Relaxed structures: TaC

Films of TaC with (11-20) faces were cut to different thicknesses. Each has the bulk's composition, and bare surfaces. The in-plane lattice was held at the bulk's, and all atoms relaxed.

The (11-20) surface of TaC (P-6m2), 4.5 Å film, relaxed in PBEsol (Quantum ESPRESSO):
6
Lattice="2.8551 0 0 0 5.2385 0 0 0 16.022" pbc="T T F"
Ta 1.428 2.773 6.626
C 0 4.231 6.716
C 0 1.735 8.011
Ta 1.428 5.212 8.011
C 0 4.231 9.306
Ta 1.428 2.773 9.395
